Computed properties of Sr2CaRu3O9 (Cmmm)

The starting structure is that of SrRuO3 (Pm-3m), with 1/3 of the Sr replaced by Ca in one ordered arrangement.

How was it computed?
VASP relaxed the cell in LDA, with PBE PAW potentials (O, Ca_sv, Sr_sv, Ru_pv), a 520 eV cutoff, Gaussian smearing of 0.1 eV. That geometry also served for PBEsol (Quantum ESPRESSO). A copy was also relaxed with the machine-learned potential SevenNet-0.

Computing times, on virtual CPUs of a shared server
Method | k-points | One run
LDA (VASP) | 6×6×8 | not given
PBEsol (Quantum ESPRESSO) | 6×6×8 | 5.4 min on 12 CPUs
SevenNet-0 | n/a | under 1 s on 1 CPU
One run is the wall time to compute the 15-atom cell from scratch, at fixed geometry with those k-points, plus any analysis of its bands, orbitals and charges, which differs between methods.

A machine-learned potential finds that this structure, once disturbed, distorts and gains at least 49 meV per atom. The density of states is a broadened average over interpolated bands, and can be 20% or more from the value at the Fermi level itself. LDA often misses the gap of magnetic compounds like this one. Bulk Sr2CaRu3O9 was computed with parallel spins. At its relaxed geometry under LDA, one antiparallel start ends within 15 meV per magnetic atom, so the true order is left open.

Where are the atoms?
Orthorhombic, Cmmm (No. 65), with a = 5.441 Å, b = 16.298 Å, c = 3.885 Å
O 8p (0.247, 0.0820, 0), 4j (0, 0.1591, 1/2), 2c (0, 1/2, 1/2), 4e (1/4, 1/4, 0)
Ca 2d (0, 0, 1/2)
Sr 4j (0, 0.3361, 1/2)
Ru 4i (0, 0.1666, 0), 2b (0, 1/2, 0)

What does the calculation predict?
Property | LDA | SevenNet-0 | PBEsol
Formation energy (eV/atom) | −2.154 | −1.740 | n/a
Spin moment per atom (μB) | 0.15 | n/a | 0.26
Volume per atom (Å³) | 11.48 | 12.46 | n/a
Density of states within 0.4 eV of E_F (states/eV per atom) | 0.72 | n/a | 0.61

It has no band gap in LDA, and the states at the Fermi level are mainly Ru d and O p. Local-orbital PBE in the program CP2K has no result, as it failed a test of convergence.

What is known of its stability?
At 0 K, SevenNet-0 finds it unstable, with imaginary vibration at the zone centre (down to 167i cm⁻¹).